Relaxed structures: Ga3N2P

Films of Ga3N2P were cut with (010) or (110) faces. Each has the bulk's composition, and bare surfaces. Indices refer to the conventional cell of the ordered crystal (Cmc21). The in-plane lattice was held at the bulk's, and all atoms relaxed.

Ga3N2P (Cmc21), relaxed in r2SCAN+D4:
{"group": "Cmc2_1", "cell": {"a": 10.191, "b": 5.845, "c": 5.521}, "sites": [["Ga", "4a", 0, 0.2169, 0.5412], ["Ga", "8b", 0.1876, 0.3491, 0.9808], ["N", "8b", 0.1743, 0.3437, 0.6232], ["P", "4a", 0, 0.1732, 0.1258]]}

The (010) surface of Ga3N2P (Cmc21), 8.8 Å film, relaxed in HSE06:
36
Lattice="5.5347 0 0 0 10.2324 0 0 0 20.021" pbc="T T F"
P 3.416 0 6.269
N 3.501 3.34 6.674
N 3.501 6.892 6.674
Ga 5.296 3.166 6.836
Ga 5.296 7.067 6.836
Ga 5.504 0 7.147
Ga 3.064 5.116 7.175
P 0.795 5.116 7.363
N 0.709 1.72 7.639
Ga 2.722 1.831 7.556
Ga 2.722 8.401 7.556
N 0.709 8.512 7.639
N 3.472 1.74 9.476
Ga 5.449 1.911 9.525
P 3.484 5.116 9.528
Ga 5.449 8.321 9.525
N 3.472 8.493 9.476
Ga 0.247 5.116 9.758
Ga 3.014 0 10.263
P 0.716 0 10.493
Ga 2.681 3.205 10.496
N 0.705 3.377 10.545
N 0.705 6.856 10.545
Ga 2.681 7.027 10.496
N 3.476 3.396 12.382
N 3.476 6.837 12.382
Ga 5.489 3.285 12.465
Ga 5.489 6.947 12.465
P 3.562 0 12.658
Ga 0.297 0 12.847
Ga 2.737 5.116 12.874
Ga 2.528 1.95 13.185
Ga 2.528 8.282 13.185
N 0.733 1.776 13.347
N 0.733 8.456 13.347
P 0.648 5.116 13.752

The (010) surface of Ga3N2P (Cmc21), 8.8 Å film, relaxed in PBEsol:
36
Lattice="5.5301 0 0 0 10.2131 0 0 0 20.021" pbc="T T F"
P 3.41 0 6.267
N 3.491 3.33 6.665
N 3.491 6.883 6.665
Ga 5.292 3.162 6.847
Ga 5.292 7.051 6.847
Ga 5.49 0 7.159
Ga 3.065 5.107 7.18
P 0.799 5.107 7.381
N 0.717 1.716 7.645
Ga 2.722 1.821 7.563
Ga 2.722 8.392 7.563
N 0.717 8.497 7.645
N 3.469 1.737 9.473
Ga 5.444 1.907 9.524
P 3.48 5.107 9.524
Ga 5.444 8.307 9.524
N 3.469 8.476 9.473
Ga 0.245 5.107 9.756
Ga 3.01 0 10.265
P 0.715 0 10.497
Ga 2.678 3.2 10.497
N 0.704 3.369 10.548
N 0.704 6.844 10.548
Ga 2.678 7.013 10.497
N 3.482 3.391 12.376
N 3.482 6.822 12.376
Ga 5.487 3.286 12.458
Ga 5.487 6.927 12.458
P 3.564 0 12.64
Ga 0.3 0 12.841
Ga 2.725 5.107 12.862
Ga 2.526 1.945 13.174
Ga 2.526 8.269 13.174
N 0.726 1.776 13.356
N 0.726 8.437 13.356
P 0.645 5.107 13.754

The (010) surface of Ga3N2P (Cmc21), 8.8 Å film, relaxed in r2SCAN:
36
Lattice="5.5406 0 0 0 10.2276 0 0 0 20.021" pbc="T T F"
P 3.418 0 6.275
N 3.506 3.338 6.691
N 3.506 6.889 6.691
Ga 5.305 3.165 6.837
Ga 5.305 7.062 6.837
Ga 5.507 0 7.141
Ga 3.063 5.114 7.193
P 0.797 5.114 7.35
N 0.713 1.717 7.64
Ga 2.726 1.824 7.562
Ga 2.726 8.404 7.562
N 0.713 8.51 7.64
N 3.475 1.736 9.483
Ga 5.453 1.907 9.524
P 3.487 5.114 9.535
Ga 5.453 8.32 9.524
N 3.475 8.491 9.483
Ga 0.24 5.114 9.742
Ga 3.01 0 10.279
P 0.717 0 10.486
Ga 2.683 3.207 10.497
N 0.705 3.378 10.538
N 0.705 6.85 10.538
Ga 2.683 7.021 10.497
N 3.483 3.397 12.381
N 3.483 6.831 12.381
Ga 5.496 3.29 12.459
Ga 5.496 6.938 12.459
P 3.568 0 12.671
Ga 0.293 0 12.828
Ga 2.737 5.114 12.88
Ga 2.534 1.948 13.185
Ga 2.534 8.279 13.185
N 0.736 1.776 13.33
N 0.736 8.452 13.33
P 0.648 5.114 13.746

The (010) surface of Ga3N2P (Cmc21), 8.8 Å film, relaxed in r2SCAN+D4:
36
Lattice="5.521 0 0 0 10.1916 0 0 0 20.021" pbc="T T F"
P 3.403 0 6.277
N 3.492 3.324 6.691
N 3.492 6.867 6.691
Ga 5.287 3.153 6.841
Ga 5.287 7.038 6.841
Ga 5.486 0 7.147
Ga 3.054 5.096 7.196
P 0.795 5.096 7.361
N 0.711 1.711 7.649
Ga 2.716 1.816 7.568
Ga 2.716 8.376 7.568
N 0.711 8.481 7.649
N 3.463 1.73 9.481
Ga 5.434 1.901 9.526
P 3.475 5.096 9.533
Ga 5.434 8.291 9.526
N 3.463 8.462 9.481
Ga 0.24 5.096 9.744
Ga 3.001 0 10.277
P 0.715 0 10.488
Ga 2.674 3.195 10.495
N 0.703 3.366 10.54
N 0.703 6.826 10.54
Ga 2.674 6.997 10.495
N 3.471 3.385 12.372
N 3.471 6.807 12.372
Ga 5.476 3.28 12.453
Ga 5.476 6.912 12.453
P 3.556 0 12.66
Ga 0.294 0 12.825
Ga 2.726 5.096 12.874
Ga 2.527 1.942 13.18
Ga 2.527 8.249 13.18
N 0.731 1.771 13.33
N 0.731 8.42 13.33
P 0.643 5.096 13.744

The (110) surface of Ga3N2P (Cmc21), 10.2 Å film, relaxed in HSE06:
24
Lattice="5.5347 0 0 0 5.8989 0 0 0 21.532" pbc="T T F"
P 3.438 5.577 6.179
N 0.749 3.453 6.698
Ga 2.589 3.542 6.805
Ga 0.006 5.141 6.96
Ga 5.46 2.325 7.998
N 3.484 2.439 8.104
N 0.689 0.534 8.271
Ga 2.706 0.608 8.266
Ga 3.042 3.593 9.687
P 0.726 3.476 9.895
N 3.473 5.531 9.853
Ga 5.461 5.669 9.976
Ga 2.694 0.281 11.556
P 3.493 2.473 11.637
N 0.706 0.419 11.679
Ga 0.275 2.357 11.845
Ga 5.473 5.342 13.266
N 3.456 5.416 13.261
N 0.717 3.511 13.428
Ga 2.693 3.625 13.534
Ga 2.774 0.809 14.572
Ga 5.357 2.408 14.727
N 3.517 2.496 14.834
P 0.671 0.373 15.353

The (110) surface of Ga3N2P (Cmc21), 10.2 Å film, relaxed in PBEsol:
24
Lattice="5.5301 0 0 0 5.8881 0 0 0 21.532" pbc="T T F"
P 3.431 5.577 6.185
N 0.746 3.443 6.69
Ga 2.588 3.545 6.822
Ga 5.527 5.13 6.971
Ga 5.457 2.321 8.004
N 3.484 2.428 8.108
N 0.692 0.534 8.276
Ga 2.704 0.601 8.271
Ga 3.041 3.584 9.688
P 0.727 3.469 9.895
N 3.472 5.521 9.856
Ga 5.458 5.657 9.977
Ga 2.693 0.282 11.555
P 3.492 2.47 11.637
N 0.707 0.418 11.676
Ga 0.276 2.354 11.844
Ga 5.469 5.338 13.261
N 3.457 5.405 13.256
N 0.719 3.511 13.424
Ga 2.692 3.617 13.528
Ga 2.762 0.809 14.561
Ga 5.353 2.393 14.711
N 3.511 2.496 14.842
P 0.665 0.362 15.347

The (110) surface of Ga3N2P (Cmc21), 10.2 Å film, relaxed in r2SCAN:
24
Lattice="5.5406 0 0 0 5.8954 0 0 0 21.532" pbc="T T F"
P 3.444 5.574 6.184
N 0.753 3.454 6.701
Ga 2.595 3.542 6.808
Ga 0.005 5.143 6.957
Ga 5.468 2.328 8.006
N 3.489 2.438 8.108
N 0.691 0.535 8.272
Ga 2.71 0.607 8.264
Ga 3.034 3.59 9.69
P 0.726 3.474 9.898
N 3.476 5.527 9.854
Ga 5.467 5.66 9.976
Ga 2.697 0.286 11.556
P 3.497 2.472 11.634
N 0.706 0.419 11.678
Ga 0.264 2.357 11.842
Ga 5.48 5.339 13.268
N 3.462 5.411 13.26
N 0.719 3.508 13.424
Ga 2.698 3.618 13.526
Ga 2.775 0.803 14.576
Ga 5.365 2.404 14.724
N 3.523 2.492 14.831
P 0.673 0.372 15.348

The (110) surface of Ga3N2P (Cmc21), 10.2 Å film, relaxed in r2SCAN+D4:
24
Lattice="5.521 0 0 0 5.8745 0 0 0 21.532" pbc="T T F"
P 3.429 5.563 6.189
N 0.748 3.439 6.706
Ga 2.588 3.53 6.812
Ga 0.005 5.127 6.963
Ga 5.449 2.32 8.014
N 3.477 2.431 8.115
N 0.689 0.532 8.281
Ga 2.7 0.606 8.272
Ga 3.025 3.578 9.693
P 0.724 3.462 9.901
N 3.465 5.509 9.855
Ga 5.448 5.641 9.979
Ga 2.687 0.284 11.553
P 3.484 2.463 11.631
N 0.704 0.416 11.677
Ga 0.264 2.347 11.839
Ga 5.46 5.319 13.26
N 3.45 5.393 13.251
N 0.717 3.494 13.417
Ga 2.689 3.605 13.518
Ga 2.765 0.798 14.569
Ga 5.348 2.395 14.72
N 3.509 2.486 14.826
P 0.668 0.362 15.343
